Relaxed structures: Hf2PdNi3Al2

In Hf2PdNi3Al2, one Ni atom in 12 (site 2 of 3) was replaced by Mn or Fe. All runs used one cell of 32 atoms, in which the atoms and the lattice relaxed.

Hf2PdNi3Al2 (P-4m2), relaxed in TM (VASP):
{"group": "P-4m2", "cell": {"a": 4.306, "c": 6.157}, "sites": [["Al", "2g", 0, 0.5, 0.7553], ["Hf", "2g", 0, 0.5, 0.2382], ["Ni", "1a", 0, 0, 0], ["Ni", "1b", 0.5, 0.5, 0], ["Ni", "1c", 0.5, 0.5, 0.5], ["Pd", "1d", 0, 0, 0.5]]}

Hf2PdNi3Al2 (P-4m2), relaxed in HSE06 (our DFT code):
{"group": "P-4m2", "cell": {"a": 4.331, "c": 6.198}, "sites": [["Al", "2g", 0, 0.5, 0.7547], ["Hf", "2g", 0, 0.5, 0.2376], ["Ni", "1a", 0, 0, 0], ["Ni", "1b", 0.5, 0.5, 0], ["Ni", "1c", 0.5, 0.5, 0.5], ["Pd", "1d", 0, 0, 0.5]]}

Mn substituting for Ni (site 2 of 3) in Hf2PdNi3Al2 (P-4m2), 1 in 12, relaxed in r2SCAN (our DFT code):
{"group": "I-4m2", "cell": {"a": 8.65, "c": 12.358}, "sites": [["Al", "8i", 0, 0.2464, 0.1212], ["Al", "8i", 0, 0.2485, 0.6219], ["Hf", "8i", 0, 0.2508, 0.381], ["Hf", "8i", 0, 0.251, 0.8801], ["Mn", "2a", 0, 0, 0], ["Ni", "2b", 0, 0, 0.5], ["Ni", "2c", 0, 0.5, 0.25], ["Ni", "2d", 0, 0.5, 0.75], ["Ni", "4e", 0, 0, 0.2463], ["Ni", "4f", 0, 0.5, 0.001], ["Ni", "8g", 0.246, 0.246, 0], ["Pd", "8h", 0.249, 0.251, 0.25]]}

Mn substituting for Ni (site 2 of 3) in Hf2PdNi3Al2 (P-4m2), 1 in 12, relaxed in PBEsol (our DFT code):
{"group": "I-4m2", "cell": {"a": 8.616, "c": 12.312}, "sites": [["Al", "8i", 0, 0.247, 0.1215], ["Al", "8i", 0, 0.2489, 0.6222], ["Hf", "8i", 0, 0.2503, 0.8804], ["Hf", "8i", 0, 0.2507, 0.381], ["Mn", "2a", 0, 0, 0], ["Ni", "2b", 0, 0, 0.5], ["Ni", "2c", 0, 0.5, 0.25], ["Ni", "2d", 0, 0.5, 0.75], ["Ni", "4e", 0, 0, 0.2468], ["Ni", "4f", 0, 0.5, 0.0009], ["Ni", "8g", 0.2465, 0.2465, 0], ["Pd", "8h", 0.249, 0.251, 0.25]]}

Mn substituting for Ni (site 2 of 3) in Hf2PdNi3Al2 (P-4m2), 1 in 12, relaxed in r2SCAN+rVV10 (our DFT code):
{"group": "I-4m2", "cell": {"a": 8.625, "c": 12.322}, "sites": [["Al", "8i", 0, 0.2465, 0.1213], ["Al", "8i", 0, 0.2486, 0.622], ["Hf", "8i", 0, 0.2508, 0.381], ["Hf", "8i", 0, 0.2511, 0.8801], ["Mn", "2a", 0, 0, 0], ["Ni", "2b", 0, 0, 0.5], ["Ni", "2c", 0, 0.5, 0.25], ["Ni", "2d", 0, 0.5, 0.75], ["Ni", "4e", 0, 0, 0.2464], ["Ni", "4f", 0, 0.5, 0.001], ["Ni", "8g", 0.2461, 0.2461, 0], ["Pd", "8h", 0.249, 0.251, 0.25]]}

Mn substituting for Ni (site 2 of 3) in Hf2PdNi3Al2 (P-4m2), 1 in 12, relaxed in TM (VASP):
{"group": "I-4m2", "cell": {"a": 8.614, "c": 12.308}, "sites": [["Al", "8i", 0, 0.2469, 0.1212], ["Al", "8i", 0, 0.2488, 0.6219], ["Hf", "8i", 0, 0.2506, 0.88], ["Hf", "8i", 0, 0.2509, 0.3811], ["Mn", "2a", 0, 0, 0], ["Ni", "2b", 0, 0, 0.5], ["Ni", "2c", 0, 0.5, 0.25], ["Ni", "2d", 0, 0.5, 0.75], ["Ni", "4e", 0, 0, 0.2479], ["Ni", "4f", 0, 0.5, 0.0003], ["Ni", "8g", 0.2463, 0.2463, 0], ["Pd", "8h", 0.2489, 0.2511, 0.25]]}

Mn substituting for Ni (site 2 of 3) in Hf2PdNi3Al2 (P-4m2), 1 in 12, relaxed in HSE06 (our DFT code):
{"group": "I-4m2", "cell": {"a": 8.66, "c": 12.399}, "sites": [["Al", "8i", 0, 0.2447, 0.1208], ["Al", "8i", 0, 0.2474, 0.6216], ["Hf", "8i", 0, 0.2518, 0.88], ["Hf", "8i", 0, 0.2519, 0.381], ["Mn", "2a", 0, 0, 0], ["Ni", "2b", 0, 0, 0.5], ["Ni", "2c", 0, 0.5, 0.25], ["Ni", "2d", 0, 0.5, 0.75], ["Ni", "4e", 0, 0, 0.2448], ["Ni", "4f", 0, 0.5, 0.001], ["Ni", "8g", 0.2451, 0.2451, 0], ["Pd", "8h", 0.2489, 0.2511, 0.25]]}

Fe substituting for Ni (site 2 of 3) in Hf2PdNi3Al2 (P-4m2), 1 in 12, relaxed in r2SCAN (our DFT code):
{"group": "I-4m2", "cell": {"a": 8.643, "c": 12.358}, "sites": [["Al", "8i", 0, 0.2481, 0.1217], ["Al", "8i", 0, 0.2494, 0.6224], ["Fe", "2a", 0, 0, 0], ["Hf", "8i", 0, 0.25, 0.3812], ["Hf", "8i", 0, 0.2501, 0.8805], ["Ni", "2b", 0, 0, 0.5], ["Ni", "2c", 0, 0.5, 0.25], ["Ni", "2d", 0, 0.5, 0.75], ["Ni", "4e", 0, 0, 0.2456], ["Ni", "4f", 0, 0.5, 0.001], ["Ni", "8g", 0.2459, 0.2459, 0], ["Pd", "8h", 0.2489, 0.2511, 0.25]]}

Fe substituting for Ni (site 2 of 3) in Hf2PdNi3Al2 (P-4m2), 1 in 12, relaxed in PBEsol (our DFT code):
{"group": "I-4m2", "cell": {"a": 8.609, "c": 12.315}, "sites": [["Al", "8i", 0, 0.2482, 0.1218], ["Al", "8i", 0, 0.2497, 0.6226], ["Fe", "2a", 0, 0, 0], ["Hf", "8i", 0, 0.2494, 0.8807], ["Hf", "8i", 0, 0.2501, 0.3812], ["Ni", "2b", 0, 0, 0.5], ["Ni", "2c", 0, 0.5, 0.25], ["Ni", "2d", 0, 0.5, 0.75], ["Ni", "4e", 0, 0, 0.2468], ["Ni", "4f", 0, 0.5, 0.0006], ["Ni", "8g", 0.2468, 0.2468, 0], ["Pd", "8h", 0.249, 0.251, 0.25]]}

Fe substituting for Ni (site 2 of 3) in Hf2PdNi3Al2 (P-4m2), 1 in 12, relaxed in r2SCAN+rVV10 (our DFT code):
{"group": "I-4m2", "cell": {"a": 8.618, "c": 12.322}, "sites": [["Al", "8i", 0, 0.2482, 0.1218], ["Al", "8i", 0, 0.2494, 0.6224], ["Fe", "2a", 0, 0, 0], ["Hf", "8i", 0, 0.25, 0.3812], ["Hf", "8i", 0, 0.2501, 0.8805], ["Ni", "2b", 0, 0, 0.5], ["Ni", "2c", 0, 0.5, 0.25], ["Ni", "2d", 0, 0.5, 0.75], ["Ni", "4e", 0, 0, 0.2458], ["Ni", "4f", 0, 0.5, 0.001], ["Ni", "8g", 0.246, 0.246, 0], ["Pd", "8h", 0.2489, 0.2511, 0.25]]}

Fe substituting for Ni (site 2 of 3) in Hf2PdNi3Al2 (P-4m2), 1 in 12, relaxed in HSE06 (our DFT code):
{"group": "I-4m2", "cell": {"a": 8.657, "c": 12.382}, "sites": [["Al", "8i", 0, 0.2474, 0.1217], ["Al", "8i", 0, 0.2487, 0.6222], ["Fe", "2a", 0, 0, 0], ["Hf", "8i", 0, 0.2505, 0.3812], ["Hf", "8i", 0, 0.2508, 0.8804], ["Ni", "2b", 0, 0, 0.5], ["Ni", "2c", 0, 0.5, 0.25], ["Ni", "2d", 0, 0.5, 0.75], ["Ni", "4e", 0, 0, 0.2427], ["Ni", "4f", 0, 0.5, 0.0017], ["Ni", "8g", 0.2438, 0.2438, 0], ["Pd", "8h", 0.2487, 0.2513, 0.25]]}
